Relaxed structures from a DFT study of InGaZnO4 (R3m) with Ge on 11.1% of the Ga sites (1.4×10²¹ cm⁻³); crystal with Ga and Zn in separate layers, periodic array of neutral dopants, at the undoped r2SCAN lattice

They can include metastable forms, forms that only their symmetry keeps from distorting, and reference structures, such as a clean host or a free molecule. Many lattices were held, and may come from another functional.

A doped cell (8 Ga, 1 Ge, 9 In, 36 O and 9 Zn atoms), relaxed in r2SCAN on the undoped crystal's lattice:
63
Lattice="-4.966 8.6013 0 9.932 0 0 4.966 -0.9557 -8.5883" pbc="T T T"
O 4.967 0.942 -8.019
O 11.586 0.942 -8.019
O 8.277 0.955 -8.038
O 3.311 3.822 -8.041
O 6.635 3.831 -8.026
O 9.918 3.831 -8.026
O 1.643 6.697 -8.024
O 4.978 6.697 -8.024
O 8.277 6.689 -7.967
Ga 4.96 0.969 -6.059
Ga 8.276 0.957 -6.067
Ga 11.593 0.97 -6.059
O 3.311 1.917 -6.081
O 6.62 1.914 -6.083
O 9.934 1.914 -6.083
Ga 3.31 3.822 -6.063
Ga 6.609 3.823 -6.061
Ga 9.944 3.822 -6.062
O 1.66 4.774 -6.083
O 4.961 4.774 -6.084
O 8.276 4.855 -6.077
Ga 1.662 6.677 -6.064
Ga 4.96 6.677 -6.064
Ge 8.277 6.689 -6.057
O -0.067 7.608 -6.075
O 3.311 7.643 -6.081
O 6.689 7.608 -6.075
O -1.655 6.688 -4.17
O 1.654 0.94 -4.116
O 4.967 0.94 -4.116
O 8.276 0.959 -4.116
O -0.016 3.831 -4.119
O 3.31 3.822 -4.108
O 6.637 3.831 -4.119
O 1.639 6.696 -4.123
O 4.983 6.696 -4.123
In 3.311 7.648 -3.066
In 3.311 1.911 -3.032
In 6.624 1.912 -3.042
In 9.929 1.912 -3.042
In 1.653 4.777 -3.043
In 4.968 4.777 -3.043
In 8.277 4.767 -3.01
In 0.008 7.65 -3.019
In 6.614 7.65 -3.019
O 3.311 -0.014 -1.981
O 6.635 -0.003 -1.979
O 9.919 -0.003 -1.979
O 1.649 2.867 -1.981
O 4.972 2.867 -1.981
O 8.276 2.857 -1.971
O -0.006 5.741 -1.983
O 3.31 5.747 -1.992
O 6.627 5.74 -1.983
Zn 3.311 0.001 -0.006
Zn 6.612 0.009 -0.031
Zn 9.941 0.009 -0.031
Zn 1.655 2.867 -0.01
Zn 4.966 2.867 -0.01
Zn 8.277 2.863 -0.006
Zn 0.001 5.734 -0.009
Zn 3.31 5.724 -0.041
Zn 6.621 5.734 -0.009
